Relaxed structures: WSnS3Te

In WSnS3Te, every Sn atom was replaced by Ti or Hf. Each began in the structure of WSnS3Te, and the atoms and the lattice relaxed within its symmetry.

WSnS3Te (P3m1), unstable to distortion according to a learned potential, relaxed in r2SCAN+D3(BJ) (VASP):
{"group": "P3m1", "cell": {"a": 3.498, "c": 12.568}, "sites": [["S", "1a", 0, 0, 0.246], ["S", "1c", "2/3", "1/3", 0.0228], ["S", "1c", "2/3", "1/3", 0.4766], ["Sn", "1a", 0, 0, 0.5976], ["Te", "1b", "1/3", "2/3", 0.772], ["W", "1b", "1/3", "2/3", 0.135]]}

WSnS3Te (P3m1), unstable to distortion according to a learned potential, relaxed in PBE+D3(BJ) (VASP):
{"group": "P3m1", "cell": {"a": 3.421, "c": 12.682}, "sites": [["S", "1a", 0, 0, 0.2509], ["S", "1c", "2/3", "1/3", 0.0216], ["S", "1c", "2/3", "1/3", 0.4656], ["Sn", "1a", 0, 0, 0.5901], ["Te", "1b", "1/3", "2/3", 0.7853], ["W", "1b", "1/3", "2/3", 0.1367]]}

WTiS3Te (P3m1), unstable to distortion according to a learned potential, relaxed in r2SCAN+D3(BJ) (VASP):
{"group": "P3m1", "cell": {"a": 3.387, "c": 12.375}, "sites": [["S", "1a", 0, 0, 0.2515], ["S", "1c", "2/3", "1/3", 0.016], ["S", "1c", "2/3", "1/3", 0.4922], ["Te", "1b", "1/3", "2/3", 0.7568], ["Ti", "1a", 0, 0, 0.5996], ["W", "1b", "1/3", "2/3", 0.1339]]}

WTiS3Te (P3m1), unstable to distortion according to a learned potential, relaxed in PBE+D3(BJ) (VASP):
{"group": "P3m1", "cell": {"a": 3.336, "c": 12.165}, "sites": [["S", "1a", 0, 0, 0.2561], ["S", "1c", "2/3", "1/3", 0.0104], ["S", "1c", "2/3", "1/3", 0.4877], ["Te", "1b", "1/3", "2/3", 0.7626], ["Ti", "1a", 0, 0, 0.6], ["W", "1b", "1/3", "2/3", 0.1334]]}

WHfS3Te (P3m1), unstable to distortion according to a learned potential, relaxed in r2SCAN+D3(BJ) (VASP):
{"group": "P3m1", "cell": {"a": 3.487, "c": 12.42}, "sites": [["Hf", "1a", 0, 0, 0.6016], ["S", "1a", 0, 0, 0.2455], ["S", "1c", "2/3", "1/3", 0.019], ["S", "1c", "2/3", "1/3", 0.4864], ["Te", "1b", "1/3", "2/3", 0.7649], ["W", "1b", "1/3", "2/3", 0.1325]]}

WHfS3Te (P3m1), unstable to distortion according to a learned potential, relaxed in PBE+D3(BJ) (VASP):
{"group": "P3m1", "cell": {"a": 3.442, "c": 12.217}, "sites": [["Hf", "1a", 0, 0, 0.6021], ["S", "1a", 0, 0, 0.2491], ["S", "1c", "2/3", "1/3", 0.0138], ["S", "1c", "2/3", "1/3", 0.4817], ["Te", "1b", "1/3", "2/3", 0.7716], ["W", "1b", "1/3", "2/3", 0.1317]]}
